Orthorhombic Mo2RuIrO8 from first principles

Mo2RuIrO8 was modelled from Nb2RuIrO8 (Cmmm; itself made from IrO2 by substitution) by replacing Nb by Mo.

How was it computed?
We optimised the atoms and lattice with plane-wave PBE in VASP, keeping the symmetry. We then ran LAK (VASP) on the result. For comparison we relaxed it with the machine-learned potential SevenNet-0.

Computing times, on virtual CPUs of a shared server
Method | k-points | One run
PBE (VASP) | 7×7×5 | 3.8 min on 1 CPU
LAK (VASP) | 7×7×5 | 2.2 min on 4 CPUs
SevenNet-0 | n/a | under 1 s on 1 CPU
One run is the wall time to compute the 12-atom cell from scratch, at fixed geometry with those k-points, plus any analysis of its bands, orbitals and charges, which differs between methods.

The density of states is a broadened average over interpolated bands, and can be 20% or more from the value at the Fermi level itself.

Where are the atoms?
The crystal is orthorhombic (Cmmm). Its primitive cell in POSCAR format:
Mo2RuIrO8
1.0
3.4046 0 3.3643
3.4046 0 -3.3643
0 5.8084 0
O Mo Ru Ir
8 2 1 1
Direct
0.2896 0.7104 0.7472
0.8051 0.8051 0
0.7104 0.2896 0.7472
0.1949 0.1949 0
0.2896 0.7104 0.2528
0.7845 0.7845 0.5
0.7104 0.2896 0.2528
0.2155 0.2155 0.5
0 0 0.7296
0 0 0.2704
0.5 0.5 0.5
0.5 0.5 0

What does the calculation predict?
Property | Method and value
Formation energy (eV/atom) | PBE gives −1.422
Volume per atom (Å³) | PBE gives 11.09, SevenNet-0 gives 11.46
Bulk modulus (GPa) | SevenNet-0 gives 239
Density of states within 0.4 eV of E_F (states/eV per atom) | PBE gives 0.46, LAK gives 0.38

It has no band gap in PBE.

What is known of its stability?
At 0 K, SevenNet-0 finds no imaginary vibration in a supercell of 48 atoms.